Relaxed structures: Mg3IrAu2

Films of Mg3IrAu2 with (110) faces were cut to different thicknesses. Each has the bulk's composition, and bare surfaces. Indices refer to the conventional cell of the ordered crystal (P4/mmm). The in-plane lattice was held at the bulk's, and all atoms relaxed.

Mg3IrAu2 (P4/mmm), relaxed in PBEsol:
{"group": "P4/mmm", "cell": {"a": 3.146, "c": 9.904}, "sites": [["Au", "2h", 0.5, 0.5, 0.1764], ["Ir", "1d", 0.5, 0.5, 0.5], ["Mg", "1a", 0, 0, 0], ["Mg", "2g", 0, 0, 0.35]]}

The (110) surface of Mg3IrAu2 (P4/mmm), 4.4 Å film, relaxed in r2SCAN:
12
Lattice="9.9279 0 0 0 4.4677 0 0 0 15.207" pbc="T T F"
Mg 3.214 2.234 6.19
Mg 6.714 2.234 6.19
Mg 0 2.234 6.348
Au 1.652 0 6.589
Au 8.275 0 6.589
Ir 4.964 0 7.142
Ir 4.964 2.234 8.065
Au 1.652 2.234 8.618
Au 8.275 2.234 8.618
Mg 0 0 8.859
Mg 3.214 0 9.017
Mg 6.714 0 9.017

The (110) surface of Mg3IrAu2 (P4/mmm), 4.4 Å film, relaxed in PBEsol:
12
Lattice="9.9043 0 0 0 4.4494 0 0 0 15.207" pbc="T T F"
Mg 3.264 2.225 6.149
Mg 6.641 2.225 6.149
Mg 0 2.225 6.4
Au 1.738 0 6.638
Au 8.167 0 6.638
Ir 4.952 0 7.104
Ir 4.952 2.225 8.103
Au 1.738 2.225 8.569
Au 8.167 2.225 8.569
Mg 0 0 8.807
Mg 3.264 0 9.058
Mg 6.641 0 9.058

The (110) surface of Mg3IrAu2 (P4/mmm), 6.6 Å film, relaxed in r2SCAN:
18
Lattice="9.9279 0 0 0 4.4677 0 0 0 17.414" pbc="T T F"
Mg 0 2.234 6.377
Mg 3.446 2.234 6.415
Mg 6.481 2.234 6.415
Au 1.731 0 6.546
Au 8.197 0 6.546
Ir 4.964 0 6.656
Mg 0 0 8.707
Mg 3.419 0 8.707
Mg 6.509 0 8.707
Au 1.682 2.234 8.707
Ir 4.964 2.234 8.707
Au 8.246 2.234 8.707
Ir 4.964 0 10.758
Au 1.731 0 10.868
Au 8.197 0 10.868
Mg 0 2.234 11.037
Mg 3.446 2.234 10.999
Mg 6.481 2.234 10.999

The (110) surface of Mg3IrAu2 (P4/mmm), 6.6 Å film, relaxed in PBEsol:
18
Lattice="9.9043 0 0 0 4.4494 0 0 0 17.414" pbc="T T F"
Mg 0 2.225 6.369
Mg 3.432 2.225 6.406
Mg 6.473 2.225 6.406
Au 1.721 0 6.554
Au 8.183 0 6.554
Ir 4.952 0 6.701
Mg 0 0 8.707
Mg 3.371 0 8.707
Mg 6.533 0 8.707
Au 1.667 2.225 8.707
Ir 4.952 2.225 8.707
Au 8.237 2.225 8.707
Ir 4.952 0 10.713
Au 1.721 0 10.86
Au 8.183 0 10.86
Mg 0 2.225 11.045
Mg 3.432 2.225 11.008
Mg 6.473 2.225 11.008

The (110) surface of Mg3IrAu2 (P4/mmm), 8.8 Å film, relaxed in r2SCAN:
24
Lattice="9.9279 0 0 0 4.4677 0 0 0 19.6209" pbc="T T F"
Mg 0 2.234 6.417
Mg 3.466 2.234 6.369
Mg 6.462 2.234 6.369
Au 1.832 0 6.561
Ir 4.964 0 6.61
Au 8.096 0 6.561
Mg 0 0 8.648
Mg 3.482 0 8.746
Mg 6.446 0 8.746
Au 1.715 2.234 8.714
Ir 4.964 2.234 8.673
Au 8.213 2.234 8.714
Au 1.715 0 10.907
Ir 4.964 0 10.948
Au 8.213 0 10.907
Mg 3.482 2.234 10.875
Mg 6.446 2.234 10.875
Mg 0 2.234 10.973
Ir 4.964 2.234 13.011
Au 1.832 2.234 13.06
Au 8.096 2.234 13.06
Mg 0 0 13.204
Mg 3.466 0 13.252
Mg 6.462 0 13.252

The (110) surface of Mg3IrAu2 (P4/mmm), 8.8 Å film, relaxed in PBEsol:
24
Lattice="9.9043 0 0 0 4.4494 0 0 0 19.6209" pbc="T T F"
Mg 3.448 2.225 6.332
Mg 6.457 2.225 6.332
Mg 0 2.225 6.412
Au 1.835 0 6.596
Au 8.069 0 6.596
Ir 4.952 0 6.671
Ir 4.952 2.225 8.63
Mg 0 0 8.668
Au 1.714 2.225 8.69
Au 8.19 2.225 8.69
Mg 3.459 0 8.786
Mg 6.445 0 8.786
Mg 3.459 2.225 10.835
Mg 6.445 2.225 10.835
Au 1.714 0 10.931
Au 8.19 0 10.931
Ir 4.952 0 10.991
Mg 0 2.225 10.952
Ir 4.952 2.225 12.95
Au 1.835 2.225 13.025
Au 8.069 2.225 13.025
Mg 0 0 13.209
Mg 3.448 0 13.289
Mg 6.457 0 13.289

The (110) surface of Mg3IrAu2 (P4/mmm), 11.0 Å film, relaxed in r2SCAN:
30
Lattice="9.9279 0 0 0 4.4677 0 0 0 21.8279" pbc="T T F"
Mg 0 2.234 6.4
Mg 3.467 2.234 6.374
Mg 6.461 2.234 6.374
Au 1.831 0 6.518
Au 8.097 0 6.518
Ir 4.964 0 6.598
Mg 0 0 8.622
Mg 3.468 0 8.726
Mg 6.46 0 8.726
Au 1.727 2.234 8.699
Ir 4.964 2.234 8.69
Au 8.201 2.234 8.699
Au 1.71 0 10.914
Ir 4.964 0 10.914
Au 8.218 0 10.914
Mg 0 2.234 10.914
Mg 3.479 2.234 10.914
Mg 6.449 2.234 10.914
Mg 3.468 0 13.102
Mg 6.46 0 13.102
Au 1.727 2.234 13.129
Ir 4.964 2.234 13.138
Au 8.201 2.234 13.129
Mg 0 0 13.205
Ir 4.964 0 15.23
Au 1.831 0 15.31
Au 8.097 0 15.31
Mg 0 2.234 15.428
Mg 3.467 2.234 15.454
Mg 6.461 2.234 15.454

The (110) surface of Mg3IrAu2 (P4/mmm), 11.0 Å film, relaxed in PBEsol:
30
Lattice="9.9043 0 0 0 4.4494 0 0 0 21.8279" pbc="T T F"
Mg 0 2.225 6.398
Mg 3.453 2.225 6.361
Mg 6.451 2.225 6.361
Au 1.832 0 6.546
Au 8.073 0 6.546
Ir 4.952 0 6.645
Mg 0 0 8.631
Mg 3.441 0 8.748
Mg 6.463 0 8.748
Au 1.721 2.225 8.697
Ir 4.952 2.225 8.684
Au 8.183 2.225 8.697
Au 1.697 0 10.914
Ir 4.952 0 10.914
Au 8.208 0 10.914
Mg 0 2.225 10.914
Mg 3.462 2.225 10.914
Mg 6.442 2.225 10.914
Mg 3.441 0 13.079
Mg 6.463 0 13.079
Au 1.721 2.225 13.131
Ir 4.952 2.225 13.144
Au 8.183 2.225 13.131
Mg 0 0 13.197
Ir 4.952 0 15.183
Au 1.832 0 15.282
Au 8.073 0 15.282
Mg 0 2.225 15.43
Mg 3.453 2.225 15.467
Mg 6.451 2.225 15.467
